Relaxed structures: Sc4InN5

A uniaxial stress strained Sc4InN5 along [11-20]. Positive strain is tensile. Indices refer to the conventional cell of the ordered crystal (R-3m). On the cubic axes of the simpler crystal in which Sc and In aren't told apart, [11-20] is of the type <110>. The atoms and the rest of the lattice relaxed, so that the only stress is the imposed one.

Sc4InN5 (R-3m), -1.5% uniaxial strain along [11-20], relaxed in r2SCAN (VASP):
{"group": "C2/m", "cell": {"a": 5.595, "b": 3.17, "c": 13.224, "beta": 98.26}, "sites": [["In", "2d", 0, 0.5, 0.5], ["N", "2a", 0, 0, 0], ["N", "4i", 0.1001, 0.5, 0.8012], ["N", "4i", 0.201, 0, 0.6053], ["Sc", "4i", 0.0991, 0, 0.2985], ["Sc", "4i", 0.1998, 0.5, 0.0994]]}

Sc4InN5 (R-3m), -1.5% uniaxial strain along [11-20], relaxed in PBEsol (VASP):
{"group": "C2/m", "cell": {"a": 5.558, "b": 3.15, "c": 13.123, "beta": 98.21}, "sites": [["In", "2d", 0, 0.5, 0.5], ["N", "2a", 0, 0, 0], ["N", "4i", 0.1003, 0.5, 0.8015], ["N", "4i", 0.2015, 0, 0.6062], ["Sc", "4i", 0.0988, 0, 0.2981], ["Sc", "4i", 0.1997, 0.5, 0.0992]]}

Sc4InN5 (R-3m), -0.75% uniaxial strain along [11-20], relaxed in r2SCAN (VASP):
{"group": "C2/m", "cell": {"a": 5.586, "b": 3.194, "c": 13.203, "beta": 98.19}, "sites": [["In", "2d", 0, 0.5, 0.5], ["N", "2a", 0, 0, 0], ["N", "4i", 0.1002, 0.5, 0.8012], ["N", "4i", 0.2013, 0, 0.6053], ["Sc", "4i", 0.0994, 0, 0.2985], ["Sc", "4i", 0.1998, 0.5, 0.0994]]}

Sc4InN5 (R-3m), -0.75% uniaxial strain along [11-20], relaxed in PBEsol (VASP):
{"group": "C2/m", "cell": {"a": 5.548, "b": 3.174, "c": 13.102, "beta": 98.17}, "sites": [["In", "2d", 0, 0.5, 0.5], ["N", "2a", 0, 0, 0], ["N", "4i", 0.1004, 0.5, 0.8015], ["N", "4i", 0.2017, 0, 0.6061], ["Sc", "4i", 0.0991, 0, 0.2982], ["Sc", "4i", 0.1997, 0.5, 0.0992]]}

Sc4InN5 (R-3m), +0.75% uniaxial strain along [11-20], relaxed in r2SCAN (VASP):
{"group": "C2/m", "cell": {"a": 5.567, "b": 3.242, "c": 13.163, "beta": 98.02}, "sites": [["In", "2d", 0, 0.5, 0.5], ["N", "2a", 0, 0, 0], ["N", "4i", 0.1005, 0.5, 0.8012], ["N", "4i", 0.2021, 0, 0.6053], ["Sc", "4i", 0.0997, 0, 0.2986], ["Sc", "4i", 0.1998, 0.5, 0.0994]]}

Sc4InN5 (R-3m), +0.75% uniaxial strain along [11-20], relaxed in PBEsol (VASP):
{"group": "C2/m", "cell": {"a": 5.53, "b": 3.222, "c": 13.06, "beta": 98.05}, "sites": [["In", "2d", 0, 0.5, 0.5], ["N", "2a", 0, 0, 0], ["N", "4i", 0.1006, 0.5, 0.8014], ["N", "4i", 0.2024, 0, 0.6061], ["Sc", "4i", 0.0996, 0, 0.2983], ["Sc", "4i", 0.1998, 0.5, 0.0993]]}

Sc4InN5 (R-3m), +1.5% uniaxial strain along [11-20], relaxed in r2SCAN (VASP):
{"group": "C2/m", "cell": {"a": 5.558, "b": 3.266, "c": 13.143, "beta": 97.92}, "sites": [["In", "2d", 0, 0.5, 0.5], ["N", "2a", 0, 0, 0], ["N", "4i", 0.1007, 0.5, 0.8011], ["N", "4i", 0.2025, 0, 0.6052], ["Sc", "4i", 0.0998, 0, 0.2987], ["Sc", "4i", 0.1998, 0.5, 0.0994]]}

Sc4InN5 (R-3m), +1.5% uniaxial strain along [11-20], relaxed in PBEsol (VASP):
{"group": "C2/m", "cell": {"a": 5.521, "b": 3.246, "c": 13.039, "beta": 97.97}, "sites": [["In", "2d", 0, 0.5, 0.5], ["N", "2a", 0, 0, 0], ["N", "4i", 0.1008, 0.5, 0.8014], ["N", "4i", 0.2028, 0, 0.6061], ["Sc", "4i", 0.0998, 0, 0.2983], ["Sc", "4i", 0.1997, 0.5, 0.0993]]}

Sc4InN5 (R-3m), +1.5% uniaxial strain along [11-20], other dimensions held, relaxed in r2SCAN (VASP):
{"group": "C2/m", "cell": {"a": 5.574, "b": 3.266, "c": 13.18, "beta": 98.1}, "sites": [["In", "2d", 0, 0.5, 0.5], ["N", "2a", 0, 0, 0], ["N", "4i", 0.1004, 0.5, 0.8011], ["N", "4i", 0.202, 0, 0.6052], ["Sc", "4i", 0.1002, 0, 0.2987], ["Sc", "4i", 0.1999, 0.5, 0.0994]]}

Sc4InN5 (R-3m), +1.5% uniaxial strain along [11-20], other dimensions held, relaxed in PBEsol (VASP):
{"group": "C2/m", "cell": {"a": 5.539, "b": 3.246, "c": 13.08, "beta": 98.11}, "sites": [["In", "2d", 0, 0.5, 0.5], ["N", "2a", 0, 0, 0], ["N", "4i", 0.1005, 0.5, 0.8014], ["N", "4i", 0.2023, 0, 0.6061], ["Sc", "4i", 0.1001, 0, 0.2983], ["Sc", "4i", 0.1999, 0.5, 0.0993]]}
